Relaxed structures: Cd3ZnSe4

In Cd3ZnSe4, every Se atom was replaced by S or Te. Each began in the structure of Cd3ZnSe4, and the atoms and the lattice relaxed within its symmetry.

Cd3ZnS4 (Pm), relaxed in r2SCAN (VASP):
{"group": "Pm", "cell": {"a": 6.651, "b": 4.056, "c": 7.08, "beta": 90.11}, "sites": [["Cd", "1a", 0.4999, 0, 0.8409], ["Cd", "1b", 0.0016, 0.5, 0.6645], ["Cd", "1b", 0.4953, 0.5, 0.3258], ["S", "1a", 0.118, 0, 0.8541], ["S", "1a", 0.6493, 0, 0.1687], ["S", "1b", 0.1118, 0.5, 0.316], ["S", "1b", 0.6194, 0.5, 0.6629], ["Zn", "1a", 0.0012, 0, 0.1671]]}

Cd3ZnS4 (Pm), held on the lattice of Cd3ZnSe4, relaxed in r2SCAN (VASP):
{"group": "Pm", "cell": {"a": 6.964, "b": 4.239, "c": 7.39, "beta": 90.07}, "sites": [["Cd", "1a", 0.5005, 0, 0.8404], ["Cd", "1b", 0.4991, 0.5, 0.3279], ["Cd", "1b", 0.9992, 0.5, 0.6663], ["S", "1a", 0.1184, 0, 0.8523], ["S", "1a", 0.6474, 0, 0.1679], ["S", "1b", 0.1136, 0.5, 0.3168], ["S", "1b", 0.6193, 0.5, 0.6653], ["Zn", "1a", 0.999, 0, 0.1632]]}

Cd3ZnS4 (Pm), held on the lattice of Cd3ZnSe4, relaxed in PBEsol (Quantum ESPRESSO):
{"group": "Pm", "cell": {"a": 6.91, "b": 4.208, "c": 7.325, "beta": 90.08}, "sites": [["Cd", "1a", 0.5003, 0, 0.8397], ["Cd", "1b", 0.4989, 0.5, 0.3277], ["Cd", "1b", 0.9993, 0.5, 0.6664], ["S", "1a", 0.1188, 0, 0.8517], ["S", "1a", 0.6464, 0, 0.1678], ["S", "1b", 0.1137, 0.5, 0.3173], ["S", "1b", 0.6196, 0.5, 0.6651], ["Zn", "1a", 0.9994, 0, 0.1644]]}
